Nb2ZrSe4Te2 (P-3m1)

Nb2ZrSe4Te2 was built from Hf2ZrSe4Te2 (P-3m1; itself made from HfSe2 by substitution) by replacing Hf by Nb.

We optimised the atoms and lattice with plane-wave r2SCAN+D3(BJ) in VASP, keeping the symmetry. We then ran the hybrid HSE06+D3(BJ) (VASP) on the result. For comparison we relaxed it with rev-vdW-DF2 (VASP) and vdW-DF2 (VASP).

Computing times, on virtual CPUs of a shared Intel Xeon server
Method | k-points | One run
r2SCAN+D3(BJ) (VASP) | 9×9×2 | not given
r2SCAN+D3(BJ) (GPAW) | 9×9×2 | 2.2 min on 4 CPUs
rev-vdW-DF2 (VASP) | 9×9×2 | not given
vdW-DF2 (VASP) | 9×9×2 | not given
r2SCAN (VASP) | 9×9×2 | not given
HSE06+D3(BJ) (VASP) | 8×8×2 | not given
PBEsol+DMFT (w2dynamics) | 10×10×2 | not given
One run is the wall time to compute the 9-atom cell from scratch, at fixed geometry with those k-points, plus any analysis of its bands, orbitals and charges, which differs between methods. HSE06+D3(BJ) (VASP) takes its exact exchange from every second k-point along each axis. DMFT's k-points and times are for primitive cells, which can have fewer atoms, and one run covers its bands and all the iterations of its loop.

HSE06+D3(BJ) tends to make a metal's bands too wide and its moments too large, so a GGA is often nearer to measurement. vdW-DF2 is the second nonlocal van der Waals functional, made for molecules. The density of states is a broadened average over interpolated bands, and can be 20% or more from the value at the Fermi level itself.

The crystal is trigonal (P-3m1). Its primitive cell in JSON:
{"lattice_angstrom": [[-1.826, 3.1627, 0.0], [-1.826, -3.1627, 0.0], [0.0, 0.0, 19.3126]], "species": ["Se", "Se", "Se", "Se", "Zr", "Te", "Te", "Nb", "Nb"], "fractional": [[0.6667, 0.3333, 0.2364], [0.3333, 0.6667, 0.0843], [0.6667, 0.3333, 0.9157], [0.3333, 0.6667, 0.7636], [0.0, 0.0, 0.0], [0.6667, 0.3333, 0.5878], [0.3333, 0.6667, 0.4122], [0.0, 0.0, 0.3159], [0.0, 0.0, 0.6841]]}

Property | r2SCAN+D3(BJ) | HSE06+D3(BJ) | rev-vdW-DF2 | vdW-DF2
Formation energy (eV/atom) | −0.986 | n/a | −0.856 | −0.814
Volume per atom (Å³) | 24.78 | n/a | 24.42 | 28.40
Density of states at E_F (states/eV per atom) | 0.54 | 0.37 | 0.57 | 0.67

It has no band gap in r2SCAN+D3(BJ), and the states at the Fermi level are mainly Nb d. It has none in HSE06+D3(BJ) either. Dynamical mean-field theory (PBEsol+DMFT in w2dynamics; U = 3 eV and J = 0.48 eV on Nb d; a static U of 3 eV on Se p and 2 eV on Te p) describes the paramagnet at 600 K. Such results depend on U and J, and some true Mott insulators stay metals. The paramagnet is a Fermi liquid. It has a mass enhancement of 1.2 and no large unscreened d moment.